Relaxed structures: CB4Cl6O

Hydrostatic pressure was applied to CB4Cl6O. The atoms and the lattice relaxed at each pressure.

CB4Cl6O (R3m), relaxed in r2SCAN+D4 (our DFT code):
{"group": "R3m", "cell": {"a": 10.925, "c": 7.485}, "sites": [["B", "3a", 0, 0, 0.6972], ["B", "9b", 0.172, 0.086, 0.7659], ["C", "3a", 0, 0, 0.4969], ["Cl", "9b", 0.1772, 0.3544, 0.2788], ["Cl", "9b", 0.2163, 0.1081, 0.9926], ["O", "3a", 0, 0, 0.3461]]}

CB4Cl6O (R3m), relaxed in optB88-vdW (SIESTA):
{"group": "R3m", "cell": {"a": 10.796, "c": 7.308}, "sites": [["B", "3a", 0, 0, 0.6988], ["B", "9b", 0.1777, 0.0889, 0.7678], ["C", "3a", 0, 0, 0.4887], ["Cl", "9b", 0.1726, 0.3452, 0.2725], ["Cl", "9b", 0.2211, 0.4421, 0.6715], ["O", "3a", 0, 0, 0.3296]]}

CB4Cl6O (R3m), at 0.5 GPa, relaxed in rVV10 (our DFT code):
{"group": "R3m", "cell": {"a": 10.682, "c": 7.304}, "sites": [["B", "3a", 0, 0, 0.6975], ["B", "9b", 0.1764, 0.0882, 0.7672], ["C", "3a", 0, 0, 0.4917], ["Cl", "9b", 0.1734, 0.3467, 0.2745], ["Cl", "9b", 0.2219, 0.4437, 0.6674], ["O", "3a", 0, 0, 0.3357]]}

CB4Cl6O (R3m), at 0.5 GPa, relaxed in r2SCAN+D3(BJ) (our DFT code):
{"group": "R3m", "cell": {"a": 10.729, "c": 7.354}, "sites": [["B", "3a", 0, 0, 0.6974], ["B", "9b", 0.1748, 0.0874, 0.7667], ["C", "3a", 0, 0, 0.4938], ["Cl", "9b", 0.1749, 0.3497, 0.2764], ["Cl", "9b", 0.2202, 0.1101, 0.9972], ["O", "3a", 0, 0, 0.3404]]}

CB4Cl6O (R3m), at 0.5 GPa, relaxed in r2SCAN+D4 (our DFT code):
{"group": "R3m", "cell": {"a": 10.751, "c": 7.369}, "sites": [["B", "3a", 0, 0, 0.6974], ["B", "9b", 0.1745, 0.0873, 0.7666], ["C", "3a", 0, 0, 0.4942], ["Cl", "9b", 0.1751, 0.3502, 0.2767], ["Cl", "9b", 0.2198, 0.1099, 0.9966], ["O", "3a", 0, 0, 0.3411]]}

CB4Cl6O (R3m), at 1 GPa, relaxed in rVV10 (our DFT code):
{"group": "R3m", "cell": {"a": 10.584, "c": 7.232}, "sites": [["B", "3a", 0, 0, 0.6979], ["B", "9b", 0.1778, 0.0889, 0.7677], ["C", "3a", 0, 0, 0.4903], ["Cl", "9b", 0.1723, 0.3447, 0.2728], ["Cl", "9b", 0.2207, 0.4414, 0.6699], ["O", "3a", 0, 0, 0.3329]]}

CB4Cl6O (R3m), at 1 GPa, relaxed in r2SCAN+D4 (our DFT code):
{"group": "R3m", "cell": {"a": 10.627, "c": 7.285}, "sites": [["B", "3a", 0, 0, 0.6976], ["B", "9b", 0.1763, 0.0881, 0.7671], ["C", "3a", 0, 0, 0.4923], ["Cl", "9b", 0.1737, 0.3474, 0.2749], ["Cl", "9b", 0.2221, 0.4442, 0.6662], ["O", "3a", 0, 0, 0.3375]]}

CB4Cl6O (R3m), at 1.5 GPa, relaxed in rVV10 (our DFT code):
{"group": "R3m", "cell": {"a": 10.505, "c": 7.172}, "sites": [["B", "3a", 0, 0, 0.6983], ["B", "9b", 0.1789, 0.0895, 0.7682], ["C", "3a", 0, 0, 0.4892], ["Cl", "9b", 0.1716, 0.3431, 0.2713], ["Cl", "9b", 0.2197, 0.4394, 0.6719], ["O", "3a", 0, 0, 0.3305]]}

CB4Cl6O (R3m), at 1.5 GPa, relaxed in r2SCAN+D4 (our DFT code):
{"group": "R3m", "cell": {"a": 10.535, "c": 7.218}, "sites": [["B", "3a", 0, 0, 0.6979], ["B", "9b", 0.1776, 0.0888, 0.7676], ["C", "3a", 0, 0, 0.4909], ["Cl", "9b", 0.1727, 0.3454, 0.2734], ["Cl", "9b", 0.2211, 0.4421, 0.6686], ["O", "3a", 0, 0, 0.3348]]}

CB4Cl6O (R3m), at 1.5 GPa, relaxed in optB88-vdW (SIESTA):
{"group": "R3m", "cell": {"a": 10.527, "c": 7.139}, "sites": [["B", "3a", 0, 0, 0.7007], ["B", "9b", 0.1816, 0.0908, 0.7691], ["C", "3a", 0, 0, 0.4863], ["Cl", "9b", 0.1701, 0.3403, 0.2677], ["Cl", "9b", 0.2175, 0.435, 0.6771], ["O", "3a", 0, 0, 0.3237]]}
